Relaxed structures: Ti3Fe

In Ti3Fe, a fraction x of the Fe atoms was replaced by Co. Every composition used one cell of 16 atoms with 4 of these sites, and the atoms and the lattice relaxed.

Ti3Fe (C2/m), relaxed in r2SCAN (VASP):
{"group": "C2/m", "cell": {"a": 5.35, "b": 8.912, "c": 3.015, "beta": 124.29}, "sites": [["Fe", "2b", 0, 0.5, 0], ["Ti", "2a", 0, 0, 0], ["Ti", "4h", 0, 0.2802, 0.5]]}

Ti3Fe (C2/m), relaxed in PBEsol (VASP):
{"group": "C2/m", "cell": {"a": 5.291, "b": 8.767, "c": 2.985, "beta": 124.21}, "sites": [["Fe", "2b", 0, 0.5, 0], ["Ti", "2a", 0, 0, 0], ["Ti", "4h", 0, 0.2774, 0.5]]}

Ti12Fe3Co (C2/m), relaxed in PBEsol (VASP):
{"group": "C2/m", "cell": {"a": 9.987, "b": 8.757, "c": 5.288, "beta": 98.41}, "sites": [["Co", "2d", 0, 0.5, 0.5], ["Fe", "2a", 0, 0, 0], ["Fe", "4i", 0.2494, 0.5, 0.2501], ["Ti", "2b", 0, 0.5, 0], ["Ti", "2c", 0, 0, 0.5], ["Ti", "4i", 0.2478, 0, 0.2479], ["Ti", "8j", 0.1257, 0.2241, 0.8735], ["Ti", "8j", 0.1264, 0.2745, 0.3726]]}

Ti6FeCo (C2/m), relaxed in r2SCAN (VASP):
{"group": "C2/m", "cell": {"a": 5.337, "b": 8.885, "c": 5.341, "beta": 110.8}, "sites": [["Co", "2b", 0, 0.5, 0], ["Fe", "2c", 0, 0, 0.5], ["Ti", "2a", 0, 0, 0], ["Ti", "2d", 0, 0.5, 0.5], ["Ti", "8j", 0.2432, 0.2242, 0.7456]]}

Ti6FeCo (C2/m), relaxed in PBEsol (VASP):
{"group": "C2/m", "cell": {"a": 5.283, "b": 8.751, "c": 5.288, "beta": 110.75}, "sites": [["Co", "2b", 0, 0.5, 0], ["Fe", "2c", 0, 0, 0.5], ["Ti", "2a", 0, 0, 0], ["Ti", "2d", 0, 0.5, 0.5], ["Ti", "8j", 0.2435, 0.2268, 0.7457]]}

Ti12FeCo3 (C2/m), relaxed in PBEsol (VASP):
{"group": "C2/m", "cell": {"a": 10.059, "b": 8.722, "c": 5.285, "beta": 99.41}, "sites": [["Co", "2d", 0, 0.5, 0.5], ["Co", "4i", 0.2483, 0, 0.7515], ["Fe", "2a", 0, 0, 0], ["Ti", "2b", 0, 0.5, 0], ["Ti", "2c", 0, 0, 0.5], ["Ti", "4i", 0.2468, 0, 0.2471], ["Ti", "8j", 0.123, 0.2284, 0.878], ["Ti", "8j", 0.1246, 0.2725, 0.3773]]}

Ti3Co (C2/m), relaxed in r2SCAN (VASP):
{"group": "C2/m", "cell": {"a": 5.338, "b": 8.822, "c": 3.071, "beta": 125.05}, "sites": [["Co", "2b", 0, 0.5, 0], ["Ti", "2a", 0, 0, 0], ["Ti", "4h", 0, 0.2735, 0.5]]}

Ti3Co (started in C2/m), relaxed in PBEsol (VASP):
{"group": "Immm", "cell": {"a": 3.038, "b": 4.316, "c": 8.719}, "sites": [["Co", "2c", 0, 0, 0.5], ["Ti", "2a", 0, 0, 0], ["Ti", "4j", 0, 0.5, 0.2297]]}
